Relaxed structures: HgZn3S3Te

In HgZn3S3Te, every Hg atom was replaced by Be, Mg, Cd or Pb. Each began in the structure of HgZn3S3Te, and the atoms and the lattice relaxed within its symmetry.

HgZn3S3Te (P3m1), relaxed in BEEF-vdW (VASP):
{"group": "P3m1", "cell": {"a": 4.097, "c": 13.559}, "sites": [["Hg", "1b", "1/3", "2/3", 0.511], ["S", "1b", "1/3", "2/3", 0.7026], ["S", "1c", "2/3", "1/3", 0.433], ["S", "1c", "2/3", "1/3", 0.9292], ["Te", "1b", "1/3", "2/3", 0.1791], ["Zn", "1b", "1/3", "2/3", 0.9809], ["Zn", "1c", "2/3", "1/3", 0.2603], ["Zn", "1c", "2/3", "1/3", 0.7538]]}

HgZn3S3Te (P3m1), relaxed in r2SCAN+rVV10 (our DFT code):
{"group": "P3m1", "cell": {"a": 4.005, "c": 13.237}, "sites": [["Hg", "1b", "1/3", "2/3", 0.5113], ["S", "1b", "1/3", "2/3", 0.7024], ["S", "1c", "2/3", "1/3", 0.4338], ["S", "1c", "2/3", "1/3", 0.9294], ["Te", "1b", "1/3", "2/3", 0.179], ["Zn", "1b", "1/3", "2/3", 0.9807], ["Zn", "1c", "2/3", "1/3", 0.2603], ["Zn", "1c", "2/3", "1/3", 0.7531]]}

BeZn3S3Te (P3m1), relaxed in PBEsol (our DFT code):
{"group": "P3m1", "cell": {"a": 3.822, "c": 12.64}, "sites": [["Be", "1b", "1/3", "2/3", 0.5095], ["S", "1b", "1/3", "2/3", 0.675], ["S", "1c", "2/3", "1/3", 0.4628], ["S", "1c", "2/3", "1/3", 0.9194], ["Te", "1b", "1/3", "2/3", 0.1857], ["Zn", "1b", "1/3", "2/3", 0.9799], ["Zn", "1c", "2/3", "1/3", 0.2817], ["Zn", "1c", "2/3", "1/3", 0.736]]}

BeZn3S3Te (P3m1), relaxed in BEEF-vdW (VASP):
{"group": "P3m1", "cell": {"a": 3.899, "c": 12.909}, "sites": [["Be", "1b", "1/3", "2/3", 0.5109], ["S", "1b", "1/3", "2/3", 0.6735], ["S", "1c", "2/3", "1/3", 0.4633], ["S", "1c", "2/3", "1/3", 0.9184], ["Te", "1b", "1/3", "2/3", 0.1862], ["Zn", "1b", "1/3", "2/3", 0.9804], ["Zn", "1c", "2/3", "1/3", 0.2818], ["Zn", "1c", "2/3", "1/3", 0.7356]]}

BeZn3S3Te (P3m1), relaxed in r2SCAN+rVV10 (our DFT code):
{"group": "P3m1", "cell": {"a": 3.835, "c": 12.677}, "sites": [["Be", "1b", "1/3", "2/3", 0.5101], ["S", "1b", "1/3", "2/3", 0.6753], ["S", "1c", "2/3", "1/3", 0.4621], ["S", "1c", "2/3", "1/3", 0.9194], ["Te", "1b", "1/3", "2/3", 0.1857], ["Zn", "1b", "1/3", "2/3", 0.9801], ["Zn", "1c", "2/3", "1/3", 0.281], ["Zn", "1c", "2/3", "1/3", 0.7363]]}

BeZn3S3Te (P3m1), relaxed in HSE06 (our DFT code):
{"group": "P3m1", "cell": {"a": 3.866, "c": 12.769}, "sites": [["Be", "1b", "1/3", "2/3", 0.5105], ["S", "1b", "1/3", "2/3", 0.6742], ["S", "1c", "2/3", "1/3", 0.4631], ["S", "1c", "2/3", "1/3", 0.9189], ["Te", "1b", "1/3", "2/3", 0.1863], ["Zn", "1b", "1/3", "2/3", 0.9801], ["Zn", "1c", "2/3", "1/3", 0.2815], ["Zn", "1c", "2/3", "1/3", 0.7353]]}

MgZn3S3Te (P3m1), relaxed in r2SCAN (our DFT code):
{"group": "P3m1", "cell": {"a": 3.995, "c": 13.038}, "sites": [["Mg", "1b", "1/3", "2/3", 0.5052], ["S", "1b", "1/3", "2/3", 0.694], ["S", "1c", "2/3", "1/3", 0.4451], ["S", "1c", "2/3", "1/3", 0.9277], ["Te", "1b", "1/3", "2/3", 0.1829], ["Zn", "1b", "1/3", "2/3", 0.9799], ["Zn", "1c", "2/3", "1/3", 0.2673], ["Zn", "1c", "2/3", "1/3", 0.7478]]}

MgZn3S3Te (P3m1), relaxed in PBEsol (our DFT code):
{"group": "P3m1", "cell": {"a": 3.97, "c": 12.972}, "sites": [["Mg", "1b", "1/3", "2/3", 0.5056], ["S", "1b", "1/3", "2/3", 0.6951], ["S", "1c", "2/3", "1/3", 0.4443], ["S", "1c", "2/3", "1/3", 0.928], ["Te", "1b", "1/3", "2/3", 0.1822], ["Zn", "1b", "1/3", "2/3", 0.9797], ["Zn", "1c", "2/3", "1/3", 0.2669], ["Zn", "1c", "2/3", "1/3", 0.7481]]}

MgZn3S3Te (P3m1), relaxed in BEEF-vdW (VASP):
{"group": "P3m1", "cell": {"a": 4.049, "c": 13.238}, "sites": [["Mg", "1b", "1/3", "2/3", 0.5052], ["S", "1b", "1/3", "2/3", 0.6922], ["S", "1c", "2/3", "1/3", 0.4467], ["S", "1c", "2/3", "1/3", 0.9268], ["Te", "1b", "1/3", "2/3", 0.1834], ["Zn", "1b", "1/3", "2/3", 0.9802], ["Zn", "1c", "2/3", "1/3", 0.2684], ["Zn", "1c", "2/3", "1/3", 0.747]]}

MgZn3S3Te (P3m1), relaxed in r2SCAN+rVV10 (our DFT code):
{"group": "P3m1", "cell": {"a": 3.978, "c": 12.994}, "sites": [["Mg", "1b", "1/3", "2/3", 0.5054], ["S", "1b", "1/3", "2/3", 0.6943], ["S", "1c", "2/3", "1/3", 0.445], ["S", "1c", "2/3", "1/3", 0.9278], ["Te", "1b", "1/3", "2/3", 0.1825], ["Zn", "1b", "1/3", "2/3", 0.9798], ["Zn", "1c", "2/3", "1/3", 0.2673], ["Zn", "1c", "2/3", "1/3", 0.7479]]}

MgZn3S3Te (P3m1), relaxed in HSE06 (our DFT code):
{"group": "P3m1", "cell": {"a": 4.013, "c": 13.086}, "sites": [["Mg", "1b", "1/3", "2/3", 0.5051], ["S", "1b", "1/3", "2/3", 0.6933], ["S", "1c", "2/3", "1/3", 0.4461], ["S", "1c", "2/3", "1/3", 0.9275], ["Te", "1b", "1/3", "2/3", 0.1832], ["Zn", "1b", "1/3", "2/3", 0.9798], ["Zn", "1c", "2/3", "1/3", 0.2677], ["Zn", "1c", "2/3", "1/3", 0.7472]]}

CdZn3S3Te (P3m1), relaxed in r2SCAN (our DFT code):
{"group": "P3m1", "cell": {"a": 4.023, "c": 13.234}, "sites": [["Cd", "1b", "1/3", "2/3", 0.5085], ["S", "1b", "1/3", "2/3", 0.7006], ["S", "1c", "2/3", "1/3", 0.4363], ["S", "1c", "2/3", "1/3", 0.9294], ["Te", "1b", "1/3", "2/3", 0.1803], ["Zn", "1b", "1/3", "2/3", 0.9807], ["Zn", "1c", "2/3", "1/3", 0.2616], ["Zn", "1c", "2/3", "1/3", 0.7526]]}

CdZn3S3Te (P3m1), relaxed in PBEsol (our DFT code):
{"group": "P3m1", "cell": {"a": 3.992, "c": 13.14}, "sites": [["Cd", "1b", "1/3", "2/3", 0.5088], ["S", "1b", "1/3", "2/3", 0.7005], ["S", "1c", "2/3", "1/3", 0.4369], ["S", "1c", "2/3", "1/3", 0.9294], ["Te", "1b", "1/3", "2/3", 0.1799], ["Zn", "1b", "1/3", "2/3", 0.9803], ["Zn", "1c", "2/3", "1/3", 0.2621], ["Zn", "1c", "2/3", "1/3", 0.7521]]}

CdZn3S3Te (P3m1), relaxed in BEEF-vdW (VASP):
{"group": "P3m1", "cell": {"a": 4.09, "c": 13.465}, "sites": [["Cd", "1b", "1/3", "2/3", 0.5084], ["S", "1b", "1/3", "2/3", 0.7003], ["S", "1c", "2/3", "1/3", 0.4363], ["S", "1c", "2/3", "1/3", 0.9292], ["Te", "1b", "1/3", "2/3", 0.1804], ["Zn", "1b", "1/3", "2/3", 0.9811], ["Zn", "1c", "2/3", "1/3", 0.2616], ["Zn", "1c", "2/3", "1/3", 0.7528]]}

CdZn3S3Te (P3m1), relaxed in r2SCAN+rVV10 (our DFT code):
{"group": "P3m1", "cell": {"a": 4.003, "c": 13.186}, "sites": [["Cd", "1b", "1/3", "2/3", 0.5089], ["S", "1b", "1/3", "2/3", 0.7008], ["S", "1c", "2/3", "1/3", 0.4363], ["S", "1c", "2/3", "1/3", 0.9294], ["Te", "1b", "1/3", "2/3", 0.1799], ["Zn", "1b", "1/3", "2/3", 0.9806], ["Zn", "1c", "2/3", "1/3", 0.2617], ["Zn", "1c", "2/3", "1/3", 0.7525]]}

PbZn3S3Te (P3m1), unstable to distortion according to a learned potential, relaxed in PBEsol (our DFT code):
{"group": "P3m1", "cell": {"a": 3.995, "c": 14.167}, "sites": [["Pb", "1b", "1/3", "2/3", 0.5107], ["S", "1b", "1/3", "2/3", 0.7269], ["S", "1c", "2/3", "1/3", 0.4072], ["S", "1c", "2/3", "1/3", 0.9391], ["Te", "1b", "1/3", "2/3", 0.1697], ["Zn", "1b", "1/3", "2/3", 0.9806], ["Zn", "1c", "2/3", "1/3", 0.2437], ["Zn", "1c", "2/3", "1/3", 0.7722]]}

PbZn3S3Te (P3m1), unstable to distortion according to a learned potential, relaxed in BEEF-vdW (VASP):
{"group": "P3m1", "cell": {"a": 4.101, "c": 14.485}, "sites": [["Pb", "1b", "1/3", "2/3", 0.5094], ["S", "1b", "1/3", "2/3", 0.7257], ["S", "1c", "2/3", "1/3", 0.4085], ["S", "1c", "2/3", "1/3", 0.9389], ["Te", "1b", "1/3", "2/3", 0.171], ["Zn", "1b", "1/3", "2/3", 0.9812], ["Zn", "1c", "2/3", "1/3", 0.2434], ["Zn", "1c", "2/3", "1/3", 0.7719]]}

PbZn3S3Te (P3m1), unstable to distortion according to a learned potential, relaxed in r2SCAN+rVV10 (our DFT code):
{"group": "P3m1", "cell": {"a": 4.001, "c": 14.242}, "sites": [["Pb", "1b", "1/3", "2/3", 0.5103], ["S", "1b", "1/3", "2/3", 0.7273], ["S", "1c", "2/3", "1/3", 0.4067], ["S", "1c", "2/3", "1/3", 0.9393], ["Te", "1b", "1/3", "2/3", 0.1697], ["Zn", "1b", "1/3", "2/3", 0.9808], ["Zn", "1c", "2/3", "1/3", 0.2432], ["Zn", "1c", "2/3", "1/3", 0.7727]]}

PbZn3S3Te (P3m1), unstable to distortion according to a learned potential, relaxed in HSE06 (our DFT code):
{"group": "P3m1", "cell": {"a": 4.053, "c": 14.322}, "sites": [["Pb", "1b", "1/3", "2/3", 0.5089], ["S", "1b", "1/3", "2/3", 0.7265], ["S", "1c", "2/3", "1/3", 0.4087], ["S", "1c", "2/3", "1/3", 0.9394], ["Te", "1b", "1/3", "2/3", 0.1708], ["Zn", "1b", "1/3", "2/3", 0.9805], ["Zn", "1c", "2/3", "1/3", 0.243], ["Zn", "1c", "2/3", "1/3", 0.7723]]}

PbZn3S3Te (P3m1), held on the lattice of HgZn3S3Te, relaxed in r2SCAN (our DFT code):
{"group": "P3m1", "cell": {"a": 4.027, "c": 13.285}, "sites": [["Pb", "1b", "1/3", "2/3", 0.5129], ["S", "1b", "1/3", "2/3", 0.7312], ["S", "1c", "2/3", "1/3", 0.4101], ["S", "1c", "2/3", "1/3", 0.9415], ["Te", "1b", "1/3", "2/3", 0.1705], ["Zn", "1b", "1/3", "2/3", 0.9747], ["Zn", "1c", "2/3", "1/3", 0.2401], ["Zn", "1c", "2/3", "1/3", 0.7689]]}

PbZn3S3Te (P3m1), held on the lattice of HgZn3S3Te, relaxed in PBEsol (our DFT code):
{"group": "P3m1", "cell": {"a": 3.995, "c": 13.2}, "sites": [["Pb", "1b", "1/3", "2/3", 0.5141], ["S", "1b", "1/3", "2/3", 0.7318], ["S", "1c", "2/3", "1/3", 0.4104], ["S", "1c", "2/3", "1/3", 0.9414], ["Te", "1b", "1/3", "2/3", 0.1697], ["Zn", "1b", "1/3", "2/3", 0.9738], ["Zn", "1c", "2/3", "1/3", 0.2406], ["Zn", "1c", "2/3", "1/3", 0.7683]]}

PbZn3S3Te (P3m1), held on the lattice of HgZn3S3Te, relaxed in BEEF-vdW (VASP):
{"group": "P3m1", "cell": {"a": 4.097, "c": 13.558}, "sites": [["Pb", "1b", "1/3", "2/3", 0.5123], ["S", "1b", "1/3", "2/3", 0.7287], ["S", "1c", "2/3", "1/3", 0.4111], ["S", "1c", "2/3", "1/3", 0.9405], ["Te", "1b", "1/3", "2/3", 0.1711], ["Zn", "1b", "1/3", "2/3", 0.9764], ["Zn", "1c", "2/3", "1/3", 0.2411], ["Zn", "1c", "2/3", "1/3", 0.7687]]}

PbZn3S3Te (P3m1), held on the lattice of HgZn3S3Te, relaxed in r2SCAN+rVV10 (our DFT code):
{"group": "P3m1", "cell": {"a": 4.005, "c": 13.237}, "sites": [["Pb", "1b", "1/3", "2/3", 0.5136], ["S", "1b", "1/3", "2/3", 0.7317], ["S", "1c", "2/3", "1/3", 0.4099], ["S", "1c", "2/3", "1/3", 0.9415], ["Te", "1b", "1/3", "2/3", 0.17], ["Zn", "1b", "1/3", "2/3", 0.9743], ["Zn", "1c", "2/3", "1/3", 0.2402], ["Zn", "1c", "2/3", "1/3", 0.7687]]}

PbZn3S3Te (P3m1), held on the lattice of HgZn3S3Te, relaxed in HSE06 (our DFT code):
{"group": "P3m1", "cell": {"a": 4.049, "c": 13.312}, "sites": [["Pb", "1b", "1/3", "2/3", 0.512], ["S", "1b", "1/3", "2/3", 0.7302], ["S", "1c", "2/3", "1/3", 0.4116], ["S", "1c", "2/3", "1/3", 0.9417], ["Te", "1b", "1/3", "2/3", 0.1709], ["Zn", "1b", "1/3", "2/3", 0.9746], ["Zn", "1c", "2/3", "1/3", 0.2403], ["Zn", "1c", "2/3", "1/3", 0.7689]]}
